Relaxed structures: Cd3Zn2STe4

In Cd3Zn2STe4, every Cd atom was replaced by Mg, Hg or Pb. Each began in the structure of Cd3Zn2STe4, and the atoms and the lattice relaxed within its symmetry.

Cd3Zn2STe4 (Cm), relaxed in r2SCAN (our DFT code):
{"group": "Cm", "cell": {"a": 14.613, "b": 4.408, "c": 10.793, "beta": 119.36}, "sites": [["Cd", "2a", 0.111, 0.5, 0.3897], ["Cd", "2a", 0.2043, 0, 0.8186], ["Cd", "2a", 0.3882, 0, 0.5746], ["S", "2a", 0.3013, 0.5, 0.4395], ["Te", "2a", 0.1009, 0.5, 0.6446], ["Te", "2a", 0.2015, 0, 0.0775], ["Te", "2a", 0.4079, 0, 0.8507], ["Te", "2a", 0.4877, 0.5, 0.2356], ["Zn", "2a", 0.2989, 0.5, 0.2211], ["Zn", "2a", 0.4983, 0.5, 0.9979]]}

Cd3Zn2STe4 (Cm), relaxed in optB88-vdW (CP2K):
{"group": "Cm", "cell": {"a": 14.816, "b": 4.472, "c": 10.939, "beta": 119.47}, "sites": [["Cd", "2a", 0.1119, 0.5, 0.426], ["Cd", "2a", 0.2963, 0.5, 0.1814], ["Cd", "2a", 0.3882, 0, 0.6101], ["S", "2a", 0.1982, 0, 0.5597], ["Te", "2a", 0.0118, 0, 0.7637], ["Te", "2a", 0.093, 0.5, 0.1505], ["Te", "2a", 0.2984, 0.5, 0.922], ["Te", "2a", 0.3992, 0, 0.3557], ["Zn", "2a", 0.0021, 0, 0.0027], ["Zn", "2a", 0.201, 0, 0.7783]]}

Mg3Zn2STe4 (Cm), relaxed in PBEsol (our DFT code) (doubtful: two programs disagree under PBEsol):
{"group": "Cm", "cell": {"a": 14.37, "b": 4.331, "c": 10.616, "beta": 119.42}, "sites": [["Mg", "2a", 0.1156, 0.5, 0.3936], ["Mg", "2a", 0.2023, 0, 0.8143], ["Mg", "2a", 0.3853, 0, 0.569], ["S", "2a", 0.3026, 0.5, 0.4458], ["Te", "2a", 0.0986, 0.5, 0.6428], ["Te", "2a", 0.2018, 0, 0.0762], ["Te", "2a", 0.4052, 0, 0.846], ["Te", "2a", 0.4915, 0.5, 0.2414], ["Zn", "2a", 0.3004, 0.5, 0.2233], ["Zn", "2a", 0.4967, 0.5, 0.9976]]}

Mg3Zn2STe4 (Cm), relaxed in HSE06 (our DFT code):
{"group": "Cm", "cell": {"a": 14.484, "b": 4.364, "c": 10.696, "beta": 119.51}, "sites": [["Mg", "2a", 0.1162, 0.5, 0.3959], ["Mg", "2a", 0.2011, 0, 0.8118], ["Mg", "2a", 0.3849, 0, 0.5696], ["S", "2a", 0.3021, 0.5, 0.4466], ["Te", "2a", 0.0974, 0.5, 0.6429], ["Te", "2a", 0.2024, 0, 0.0737], ["Te", "2a", 0.4033, 0, 0.8446], ["Te", "2a", 0.4943, 0.5, 0.244], ["Zn", "2a", 0.3013, 0.5, 0.2234], ["Zn", "2a", 0.4969, 0.5, 0.9975]]}

Hg3Zn2STe4 (Cm), relaxed in PBEsol (our DFT code):
{"group": "Cm", "cell": {"a": 14.517, "b": 4.385, "c": 10.712, "beta": 119.43}, "sites": [["Hg", "2a", 0.1097, 0.5, 0.3868], ["Hg", "2a", 0.2043, 0, 0.8211], ["Hg", "2a", 0.3914, 0, 0.5774], ["S", "2a", 0.301, 0.5, 0.4391], ["Te", "2a", 0.1028, 0.5, 0.6447], ["Te", "2a", 0.2011, 0, 0.0785], ["Te", "2a", 0.4075, 0, 0.851], ["Te", "2a", 0.4861, 0.5, 0.2335], ["Zn", "2a", 0.2984, 0.5, 0.2215], ["Zn", "2a", 0.4978, 0.5, 0.9965]]}

Hg3Zn2STe4 (Cm), relaxed in HSE06 (our DFT code):
{"group": "Cm", "cell": {"a": 14.671, "b": 4.43, "c": 10.822, "beta": 119.44}, "sites": [["Hg", "2a", 0.108, 0.5, 0.4209], ["Hg", "2a", 0.2967, 0.5, 0.181], ["Hg", "2a", 0.3904, 0, 0.6125], ["S", "2a", 0.1992, 0, 0.5604], ["Te", "2a", 0.0122, 0, 0.7649], ["Te", "2a", 0.0935, 0.5, 0.1495], ["Te", "2a", 0.2986, 0.5, 0.9236], ["Te", "2a", 0.3979, 0, 0.3555], ["Zn", "2a", 0.0019, 0, 0.0034], ["Zn", "2a", 0.2014, 0, 0.7782]]}

Hg3Zn2STe4 (Cm), relaxed in optB88-vdW (CP2K):
{"group": "Cm", "cell": {"a": 14.902, "b": 4.499, "c": 11.003, "beta": 119.39}, "sites": [["Hg", "2a", 0.1071, 0.5, 0.4228], ["Hg", "2a", 0.2951, 0.5, 0.1764], ["Hg", "2a", 0.3904, 0, 0.6159], ["S", "2a", 0.1984, 0, 0.5613], ["Te", "2a", 0.0162, 0, 0.7683], ["Te", "2a", 0.0915, 0.5, 0.1485], ["Te", "2a", 0.2995, 0.5, 0.9195], ["Te", "2a", 0.3957, 0, 0.3555], ["Zn", "2a", 0.0025, 0, 0.0037], ["Zn", "2a", 0.2036, 0, 0.7782]]}

Pb3Zn2STe4 (Cm), unstable to distortion according to a learned potential, relaxed in PBEsol (our DFT code) (doubtful: two programs disagree under PBEsol):
{"group": "Cm", "cell": {"a": 13.69, "b": 4.36, "c": 12.87, "beta": 118.63}, "sites": [["Pb", "2a", 0.107, 0.5, 0.3831], ["Pb", "2a", 0.1776, 0, 0.8317], ["Pb", "2a", 0.3713, 0, 0.5689], ["S", "2a", 0.3227, 0.5, 0.4145], ["Te", "2a", 0.1127, 0.5, 0.643], ["Te", "2a", 0.2123, 0, 0.1022], ["Te", "2a", 0.4138, 0, 0.8724], ["Te", "2a", 0.4877, 0.5, 0.208], ["Zn", "2a", 0.2996, 0.5, 0.2226], ["Zn", "2a", 0.4952, 0.5, 0.0034]]}

Pb3Zn2STe4 (Cm), unstable to distortion according to a learned potential, relaxed in HSE06 (our DFT code):
{"group": "Cm", "cell": {"a": 14.513, "b": 4.407, "c": 13.155, "beta": 121.22}, "sites": [["Pb", "2a", 0.1146, 0.5, 0.3857], ["Pb", "2a", 0.1843, 0, 0.8301], ["Pb", "2a", 0.3763, 0, 0.5631], ["S", "2a", 0.3213, 0.5, 0.4106], ["Te", "2a", 0.1065, 0.5, 0.6392], ["Te", "2a", 0.2062, 0, 0.1002], ["Te", "2a", 0.411, 0, 0.8781], ["Te", "2a", 0.4854, 0.5, 0.2136], ["Zn", "2a", 0.2989, 0.5, 0.2188], ["Zn", "2a", 0.4956, 0.5, 0.0106]]}

Pb3Zn2STe4 (Cm), unstable to distortion according to a learned potential, relaxed in optB88-vdW (CP2K):
{"group": "Cm", "cell": {"a": 14.123, "b": 4.476, "c": 13.176, "beta": 118.29}, "sites": [["Pb", "2a", 0.1027, 0.5, 0.3786], ["Pb", "2a", 0.1844, 0, 0.8328], ["Pb", "2a", 0.3774, 0, 0.5709], ["S", "2a", 0.3203, 0.5, 0.4154], ["Te", "2a", 0.1169, 0.5, 0.644], ["Te", "2a", 0.2098, 0, 0.1027], ["Te", "2a", 0.418, 0, 0.873], ["Te", "2a", 0.4817, 0.5, 0.2064], ["Zn", "2a", 0.2932, 0.5, 0.222], ["Zn", "2a", 0.4955, 0.5, 0.0044]]}

Mg3Zn2STe4 (Cm), held on the lattice of Cd3Zn2STe4, relaxed in r2SCAN (our DFT code):
{"group": "Cm", "cell": {"a": 14.613, "b": 4.407, "c": 10.793, "beta": 119.36}, "sites": [["Mg", "2a", 0.1154, 0.5, 0.3946], ["Mg", "2a", 0.2016, 0, 0.812], ["Mg", "2a", 0.3853, 0, 0.5697], ["S", "2a", 0.3015, 0.5, 0.4451], ["Te", "2a", 0.0981, 0.5, 0.6433], ["Te", "2a", 0.2023, 0, 0.0745], ["Te", "2a", 0.4046, 0, 0.8466], ["Te", "2a", 0.4932, 0.5, 0.243], ["Zn", "2a", 0.3005, 0.5, 0.2228], ["Zn", "2a", 0.4975, 0.5, 0.9985]]}

Mg3Zn2STe4 (Cm), held on the lattice of Cd3Zn2STe4, relaxed in PBEsol (our DFT code):
{"group": "Cm", "cell": {"a": 14.476, "b": 4.368, "c": 10.694, "beta": 119.39}, "sites": [["Mg", "2a", 0.1153, 0.5, 0.3934], ["Mg", "2a", 0.2022, 0, 0.8137], ["Mg", "2a", 0.3853, 0, 0.5692], ["S", "2a", 0.3022, 0.5, 0.4451], ["Te", "2a", 0.0986, 0.5, 0.643], ["Te", "2a", 0.2019, 0, 0.0761], ["Te", "2a", 0.4056, 0, 0.8469], ["Te", "2a", 0.4916, 0.5, 0.2414], ["Zn", "2a", 0.3002, 0.5, 0.223], ["Zn", "2a", 0.4971, 0.5, 0.9982]]}

Mg3Zn2STe4 (Cm), held on the lattice of Cd3Zn2STe4, relaxed in HSE06 (our DFT code):
{"group": "Cm", "cell": {"a": 14.656, "b": 4.419, "c": 10.822, "beta": 119.36}, "sites": [["Mg", "2a", 0.1158, 0.5, 0.3956], ["Mg", "2a", 0.2011, 0, 0.8109], ["Mg", "2a", 0.3852, 0, 0.5701], ["S", "2a", 0.3015, 0.5, 0.4457], ["Te", "2a", 0.0976, 0.5, 0.6432], ["Te", "2a", 0.2024, 0, 0.0733], ["Te", "2a", 0.4037, 0, 0.8458], ["Te", "2a", 0.4944, 0.5, 0.2442], ["Zn", "2a", 0.3008, 0.5, 0.2229], ["Zn", "2a", 0.4974, 0.5, 0.9983]]}

Mg3Zn2STe4 (Cm), held on the lattice of Cd3Zn2STe4, relaxed in optB88-vdW (CP2K):
{"group": "Cm", "cell": {"a": 14.814, "b": 4.472, "c": 10.94, "beta": 119.45}, "sites": [["Mg", "2a", 0.1142, 0.5, 0.3937], ["Mg", "2a", 0.2001, 0, 0.8104], ["Mg", "2a", 0.386, 0, 0.5696], ["S", "2a", 0.3012, 0.5, 0.446], ["Te", "2a", 0.0982, 0.5, 0.6433], ["Te", "2a", 0.2032, 0, 0.0749], ["Te", "2a", 0.404, 0, 0.8461], ["Te", "2a", 0.4939, 0.5, 0.2438], ["Zn", "2a", 0.3009, 0.5, 0.2238], ["Zn", "2a", 0.4983, 0.5, 0.9984]]}
